Relaxed structures: Sn4S7Se

In Sn4S7Se, a fraction x of the Sn atoms was replaced by Ge. Every composition used one cell of 12 atoms with 4 of these sites, and the atoms and the lattice relaxed.

Sn4S7Se (P3m1), relaxed in PBE+D3(BJ) (GPAW):
{"group": "P3m1", "cell": {"a": 3.685, "c": 23.258}, "sites": [["S", "1b", "1/3", "2/3", 0.0614], ["S", "1b", "1/3", "2/3", 0.5664], ["S", "1b", "1/3", "2/3", 0.814], ["S", "1c", "2/3", "1/3", 0.1819], ["S", "1c", "2/3", "1/3", 0.44], ["S", "1c", "2/3", "1/3", 0.6876], ["S", "1c", "2/3", "1/3", 0.9351], ["Se", "1b", "1/3", "2/3", 0.3156], ["Sn", "1a", 0, 0, 0.2454], ["Sn", "1a", 0, 0, 0.5033], ["Sn", "1a", 0, 0, 0.7509], ["Sn", "1a", 0, 0, 0.9983]]}
